Computed properties of NbIO4F2 (P1)

NbIO4F2 was modelled from IO2F (Cc) by replacing 50% of the I by Nb in an ordered pattern.

Method
rVV10: plane-wave DFT (our DFT code), gave the structure
HSE06+D3(BJ): hybrid DFT (our DFT code), relaxed for itself
SevenNet-0+D3(BJ): machine-learned potential, relaxed for itself

Computing times, on virtual CPUs of a shared AMD EPYC server
Method | k-points | One run
rVV10 (our DFT code) | 6×6×5 | 63 s on 1 CPU
r2SCAN+D3(BJ) (our DFT code) | 6×6×5 | 46 s on 1 CPU
SCAN+rVV10 (VASP) | 6×6×5 | not given
RS-DDH (our DFT code) | 3×3×3 | 39 s on 1 CPU
HSE06+D3(BJ) (our DFT code) | 3×3×3 | 52 s on 1 CPU
SevenNet-0+D3(BJ) | n/a | under 1 s on 1 CPU
PBEsol+DMFT (w2dynamics) | 8×8×8 | not given
One run is the wall time to compute the 8-atom cell from scratch, at fixed geometry with those k-points, plus any analysis of its bands, orbitals and charges, which differs between methods. One run of RS-DDH (our DFT code) leaves out the run for its permittivity. Semilocal runs correct the energies, forces and stresses of HSE06+D3(BJ) (our DFT code) for a coarse k-mesh, and a single run's time leaves them out. DMFT's k-points and times are for primitive cells, which can have fewer atoms, and one run covers its bands and all the iterations of its loop.

The cell's proportions changed by 29% as it relaxed. Spin-orbit coupling is left out of the properties listed below, though the crystal holds I. The formation energy's elemental references include the I2 molecule. HSE06+D3(BJ) (our DFT code): In tests on layered crystals, this functional made a layer's own lattice about 1% too small, and put the layers about 3% too close. The HSE06+D3(BJ) k-mesh is coarse, which can put its gap about 0.05 eV off. The geometry comes from the rVV10 functional, which tends to make lattice constants too large, by up to about 3%.

Properties
Method | Band gap (eV) | Formation energy (eV/atom) | Volume per atom (Å³) | Bulk modulus (GPa)
rVV10 | 3.04 | −1.931 | 14.97 | 28
HSE06+D3(BJ) | 4.72 | −1.771 | 14.78 | 24
SevenNet-0+D3(BJ) | n/a | −1.764 | 15.08 | 20

In rVV10 the gap is indirect; the valence edge is mainly O p. Dynamical mean-field theory (PBEsol+DMFT in w2dynamics; U = 3.1 eV and J = 0.48 eV on Nb d; a static U of 12 eV on F p and 3 eV on I p and 8 eV on O p) describes the paramagnet at 600 K. Such results depend on U and J, and a gap is typically 0.6 eV off. The paramagnet is an insulator, whose states are 6% Nb d just below the gap and 77% just above. It has a gap of about 3.7 eV and no large unscreened d moment.

Stability
At 0 K, rVV10 finds no imaginary vibration at the zone centre, though SevenNet-0+D3(BJ) finds it unstable, with imaginary vibration in a supercell of 64 atoms (down to 29i cm⁻¹).

Structure
data_NbIO4F2
_symmetry_space_group_name_H-M 'P1'
_symmetry_Int_Tables_number 1
_cell_length_a 5.211
_cell_length_b 5.465
_cell_length_c 5.572
_cell_angle_alpha 64.24
_cell_angle_beta 63.35
_cell_angle_gamma 61.62
loop_
_atom_site_label
_atom_site_fract_x
_atom_site_fract_y
_atom_site_fract_z
O1 0.0244 0.8944 0.6955
O2 0.8985 0.0181 0.2023
O3 0.1812 0.4273 0.1621
O4 0.4148 0.1374 0.6869
F1 0.6501 0.5635 0.7169
F2 0.4995 0.7011 0.1846
Nb1 0.2534 0.7542 0.9682
I1 0.7767 0.2026 0.4737